Relaxed structures: Mg2CdZnO4

In Mg2CdZnO4, every Mg atom was replaced by Co, Cu or Sn. Each began in the structure of Mg2CdZnO4, and the atoms and the lattice relaxed within its symmetry.

Cu2CdZnO4 (Cm), spin-polarized, relaxed in PBE:
{"group": "Cm", "cell": {"a": 12.176, "b": 3.341, "c": 5.706, "beta": 116.37}, "sites": [["Cd", "2a", 0.0125, 0.5, 0.8402], ["Cu", "2a", 0.2406, 0.5, 0.4134], ["Cu", "2a", 0.2573, 0, 0.905], ["O", "2a", 0.181, 0, 0.5197], ["O", "2a", 0.215, 0.5, 0.04], ["O", "2a", 0.4234, 0.5, 0.5824], ["O", "2a", 0.4387, 0, 0.1287], ["Zn", "2a", 0.4921, 0.5, 0.3312]]}

Sn2CdZnO4 (Cm), relaxed in r2SCAN:
{"group": "Cm", "cell": {"a": 15.057, "b": 3.307, "c": 5.667, "beta": 96.94}, "sites": [["Cd", "2a", 0.03, 0.5, 0.8902], ["O", "2a", 0.0068, 0, 0.6597], ["O", "2a", 0.0977, 0, 0.1983], ["O", "2a", 0.2615, 0.5, 0.1551], ["O", "2a", 0.4277, 0, 0.1663], ["Sn", "2a", 0.1658, 0.5, 0.396], ["Sn", "2a", 0.3034, 0, 0.9589], ["Zn", "2a", 0.4678, 0.5, 0.3361]]}
